Relaxed structures: InSe

Shear strain was applied to InSe between [1-100] and [0001]. The strain is the decrease of the right angle between them, in hundredths of a radian. Only the atoms relaxed in the strained cells.

InSe (R3m), +1.5% shear strain between [1-100] and [0001], relaxed in HSE06+D3 (VASP):
{"group": "Cm", "cell": {"a": 6.974, "b": 4.026, "c": 8.851, "beta": 104.36}, "sites": [["In", "2a", 0.0023, 0, 0.0001], ["In", "2a", 0.1063, 0, 0.3252], ["Se", "2a", 0.2896, 0, 0.8544], ["Se", "2a", 0.4855, 0, 0.4711]]}

InSe (R3m), +1.5% shear strain between [1-100] and [0001], relaxed in rVV10 (our DFT code):
{"group": "Cm", "cell": {"a": 7.131, "b": 4.117, "c": 8.649, "beta": 105.09}, "sites": [["In", "2a", 0.1097, 0, 0.3324], ["In", "2a", 0.4988, 0.5, 0.9929], ["Se", "2a", 0.2834, 0, 0.8394], ["Se", "2a", 0.4917, 0, 0.4861]]}

InSe (R3m), +1.5% shear strain between [1-100] and [0001], relaxed in r2SCAN+D3(BJ) (our DFT code):
{"group": "Cm", "cell": {"a": 6.968, "b": 4.023, "c": 8.716, "beta": 104.59}, "sites": [["In", "2a", 0.0007, 0, 0.9976], ["In", "2a", 0.1078, 0, 0.3278], ["Se", "2a", 0.2867, 0, 0.848], ["Se", "2a", 0.4884, 0, 0.4775]]}

InSe (R3m), +1.5% shear strain between [1-100] and [0001], relaxed in PBEsol+D3 (SIESTA):
{"group": "Cm", "cell": {"a": 6.965, "b": 4.021, "c": 8.429, "beta": 105.13}, "sites": [["In", "2a", 0.1103, 0, 0.3321], ["In", "2a", 0.4981, 0.5, 0.993], ["Se", "2a", 0.2814, 0, 0.8352], ["Se", "2a", 0.4938, 0, 0.4905]]}

InSe (R3m), +3% shear strain between [1-100] and [0001], relaxed in HSE06+D3 (VASP):
{"group": "Cm", "cell": {"a": 6.974, "b": 4.026, "c": 8.818, "beta": 103.56}, "sites": [["In", "2a", 0.0043, 0, 0.0001], ["In", "2a", 0.1042, 0, 0.3253], ["Se", "2a", 0.2942, 0, 0.8543], ["Se", "2a", 0.4809, 0, 0.4712]]}

InSe (R3m), +3% shear strain between [1-100] and [0001], relaxed in rVV10 (our DFT code):
{"group": "Cm", "cell": {"a": 7.131, "b": 4.117, "c": 8.616, "beta": 104.29}, "sites": [["In", "2a", 0.1089, 0, 0.3324], ["In", "2a", 0.4997, 0.5, 0.9929], ["Se", "2a", 0.2867, 0, 0.8395], ["Se", "2a", 0.4883, 0, 0.486]]}

InSe (R3m), +3% shear strain between [1-100] and [0001], relaxed in r2SCAN+D3(BJ) (our DFT code):
{"group": "Cm", "cell": {"a": 6.969, "b": 4.023, "c": 8.683, "beta": 103.79}, "sites": [["In", "2a", 0.0021, 0, 0.9976], ["In", "2a", 0.1065, 0, 0.3278], ["Se", "2a", 0.2906, 0, 0.848], ["Se", "2a", 0.4845, 0, 0.4774]]}

InSe (R3m), +3% shear strain between [1-100] and [0001], relaxed in PBEsol+D3 (SIESTA):
{"group": "Cm", "cell": {"a": 6.965, "b": 4.021, "c": 8.396, "beta": 104.33}, "sites": [["In", "2a", 0.1102, 0, 0.3321], ["In", "2a", 0.4983, 0.5, 0.9931], ["Se", "2a", 0.284, 0, 0.8353], ["Se", "2a", 0.4911, 0, 0.4904]]}

InSe (R3m), +4.5% shear strain between [1-100] and [0001], relaxed in HSE06+D3 (VASP):
{"group": "Cm", "cell": {"a": 6.975, "b": 4.026, "c": 8.785, "beta": 102.75}, "sites": [["In", "2a", 0.0064, 0, 0.0001], ["In", "2a", 0.1022, 0, 0.3253], ["Se", "2a", 0.2987, 0, 0.8544], ["Se", "2a", 0.4763, 0, 0.4711]]}

InSe (R3m), +4.5% shear strain between [1-100] and [0001], relaxed in rVV10 (our DFT code):
{"group": "Cm", "cell": {"a": 7.132, "b": 4.117, "c": 8.582, "beta": 103.49}, "sites": [["In", "2a", 0.0005, 0, 0.993], ["In", "2a", 0.1081, 0, 0.3323], ["Se", "2a", 0.2899, 0, 0.8396], ["Se", "2a", 0.4851, 0, 0.4859]]}

InSe (R3m), +4.5% shear strain between [1-100] and [0001], relaxed in r2SCAN+D3(BJ) (our DFT code):
{"group": "Cm", "cell": {"a": 6.97, "b": 4.023, "c": 8.65, "beta": 102.98}, "sites": [["In", "2a", 0.0032, 0, 0.9977], ["In", "2a", 0.1054, 0, 0.3277], ["Se", "2a", 0.2942, 0, 0.8481], ["Se", "2a", 0.4808, 0, 0.4773]]}

InSe (R3m), +4.5% shear strain between [1-100] and [0001], relaxed in PBEsol+D3 (SIESTA):
{"group": "Cm", "cell": {"a": 6.966, "b": 4.021, "c": 8.364, "beta": 103.52}, "sites": [["In", "2a", 0.1105, 0, 0.332], ["In", "2a", 0.4981, 0.5, 0.9931], ["Se", "2a", 0.2862, 0, 0.8353], ["Se", "2a", 0.4888, 0, 0.4904]]}
